Relaxed structures: SrRh2P2

One point defect at a time was put into SrRh2P2: Sr vacancy; P-on-Rh antisite; P interstitial. The perfect cell has 25 atoms. Its lattice was held, and the atoms relaxed.

A neutral Sr vacancy in SrRh2P2 (I4/mmm), 25-atom cell, relaxed in r2SCAN:
{"group": "I4/m", "cell": {"a": 8.786, "c": 11.953}, "sites": [["P", "4e", 0, 0, 0.363], ["P", "16i", 0.1004, 0.7002, 0.1454], ["Rh", "4d", 0, 0.5, 0.25], ["Rh", "16i", 0.0992, 0.1993, 0.2516], ["Sr", "8h", 0.1179, 0.6925, 0.5]]}

A neutral Sr vacancy in SrRh2P2 (I4/mmm), 25-atom cell, relaxed in PBEsol:
{"group": "I4/m", "cell": {"a": 8.739, "c": 11.661}, "sites": [["P", "4e", 0, 0, 0.3653], ["P", "16i", 0.1004, 0.7002, 0.1419], ["Rh", "4d", 0, 0.5, 0.25], ["Rh", "16i", 0.0993, 0.1992, 0.2512], ["Sr", "8h", 0.1132, 0.6935, 0.5]]}

A neutral P-on-Rh antisite in SrRh2P2 (I4/mmm), 25-atom cell, relaxed in r2SCAN:
25
Lattice="-1.9646 -5.8937 5.9765 1.9646 5.8937 5.9765 -5.8937 1.9646 5.9765" pbc="T T T"
Rh 0.031 1.913 2.911
Rh -1.895 -0.039 3.066
P 0.008 0.21 4.608
Sr -1.957 -2.012 5.989
Sr -2.037 1.992 6.008
Sr 1.927 5.864 5.976
P -3.875 -0.085 7.623
P -3.971 -3.999 7.723
P -0.038 -0.052 7.739
P -3.902 3.857 7.686
P -0.034 3.884 7.662
Rh -3.911 -2.054 8.943
Rh -2.004 -0.08 9.03
P -5.913 0.479 8.981
Rh -4.012 1.873 8.994
Rh -0.089 1.903 8.954
Rh -1.988 3.905 9.011
P -5.915 -1.581 9.971
P -1.998 -2.049 10.215
P -1.994 1.934 10.231
P -1.969 5.91 10.237
Sr -3.938 0 12
Sr -3.898 3.962 12.031
Rh -5.904 -0.045 14.955
Rh -3.963 1.952 14.972

A neutral P-on-Rh antisite in SrRh2P2 (I4/mmm), 25-atom cell, relaxed in PBEsol:
25
Lattice="-1.954 -5.862 5.8305 1.954 5.862 5.8305 -5.862 1.954 5.8305" pbc="T T T"
Rh 0.025 1.907 2.851
Rh -1.887 -0.04 2.987
P 0 0.228 4.548
Sr -1.941 -2.01 5.828
Sr 1.922 5.845 5.829
Sr -2.048 1.998 5.853
P -3.895 -0.064 7.423
P -0.028 3.867 7.442
P -3.943 -3.982 7.491
P -0.036 -0.058 7.482
P -3.881 3.841 7.483
Rh -3.889 -2.038 8.706
Rh -0.085 1.889 8.711
Rh -1.996 -0.076 8.784
P -5.876 0.453 8.798
Rh -3.981 1.879 8.804
Rh -1.967 3.889 8.797
P -5.885 -1.646 9.769
P -1.988 -2.026 10.007
P -1.971 1.915 10.012
P -1.951 5.876 10.029
Sr -3.917 -0.011 11.694
Sr -3.871 3.954 11.734
Rh -5.871 -0.04 14.593
Rh -3.939 1.942 14.595

A neutral P interstitial in SrRh2P2 (I4/mmm), 25-atom cell, relaxed in r2SCAN:
{"group": "I4/m", "cell": {"a": 8.786, "c": 11.953}, "sites": [["P", "2b", 0, 0, 0.5], ["P", "4e", 0, 0, 0.3198], ["P", "16i", 0.1079, 0.6904, 0.1385], ["Rh", "4d", 0, 0.5, 0.25], ["Rh", "16i", 0.1003, 0.2054, 0.2328], ["Sr", "2a", 0, 0, 0], ["Sr", "8h", 0.0994, 0.6885, 0.5]]}

A neutral P interstitial in SrRh2P2 (I4/mmm), 25-atom cell, relaxed in PBEsol:
{"group": "I4/m", "cell": {"a": 8.739, "c": 11.661}, "sites": [["P", "2b", 0, 0, 0.5], ["P", "4e", 0, 0, 0.3183], ["P", "16i", 0.1083, 0.6896, 0.1346], ["Rh", "4d", 0, 0.5, 0.25], ["Rh", "16i", 0.1008, 0.2062, 0.2316], ["Sr", "2a", 0, 0, 0], ["Sr", "8h", 0.0986, 0.6905, 0.5]]}
